Crystal record: SrAuPtSi2 (I-4m2)

This crystal was built from SrAuCuSi2 (I-4m2) by replacing Cu by Pt.

r2SCAN: meta-GGA DFT (our DFT code), gave the structure
HSE06: hybrid DFT (our DFT code), relaxed for itself

Computing times, on virtual CPUs of a shared AMD EPYC server
Method | k-points | One run
r2SCAN (our DFT code) | 10×10×10 | 70 s on 1 CPU
TM (VASP) | 10×10×10 | not given
r2SCAN+SOC (our DFT code) | 10×10×10 | 1.9 min on 1 CPU
HSE12s+SOC (our DFT code) | 8×8×8 | 3.1 min on 16 CPUs
HSE06 (our DFT code) | 8×8×8 | 62 s on 4 CPUs
One run is the wall time to compute the 5-atom cell from scratch, at fixed geometry with those k-points, plus any analysis of its bands, orbitals and charges, which differs between methods.

The plasma energy is the unscreened one, from the bands' slopes on the Fermi surface, which was sampled on a fine grid of its own, and not on the k-mesh. It is not the plasmon's energy, which is shifted by transitions between bands. Among metals that have been measured, Drude fits to optical data mostly come within 10% of such values for simple and noble metals. They are up to about 40% lower for transition metals and their compounds, and lower still for strongly correlated ones. The mean over directions is a root mean square. Spin-orbit coupling can matter with Au and Pt: in tests on metals with 5d elements, it lowered the plasma energy by 5% typically and 17% at most. The resistivity is only the part that phonons cause in a perfect, ordered crystal, by the Boltzmann equation with harmonic phonons and no thermal expansion. In tests, half of 74 compounds measured 1.1 to 2 times r2SCAN's value, or 1.2 to 2.1 times PBEsol's, in part from their defects. A quarter measured more, carbides often several times as much, and a few about a third less than was computed. Spin-orbit coupling is left out, and can matter with Au or Pt: in tests with Ta, W, Re, Ir and Pt, leaving it out put the resistivity 4 to 36% low. The mean over directions is the inverse of the mean conductivity, and is near a polycrystal's value. HSE06 tends to make a metal's bands too wide and its moments too large, so a GGA is often nearer to measurement.

Method | Formation energy (eV/atom) | Volume per atom (Å³) | Resistivity from phonons at 300 K (mean over directions), in μΩ cm | Drude plasma energy (mean over directions), in eV
r2SCAN | −0.689 | 19.11 | 38.4 | 5.43
HSE06 | −0.663 | 19.08 | n/a | n/a

It has no band gap in r2SCAN. It has none in HSE12s+SOC or HSE06 either.

At 0 K, r2SCAN finds no imaginary vibration in a supercell of 135 atoms.

The crystal is tetragonal (I-4m2). Its primitive cell in extended XYZ format, in Å:
5
Lattice="0 -4.3768 0 -4.3768 0 0 2.1884 -2.1884 -4.988" pbc="T T T"
Si -2.188 -2.188 -1.233
Si 0 -4.377 -3.755
Pt 0 -2.188 -2.494
Sr 0 0 0
Au -2.188 -4.377 -2.494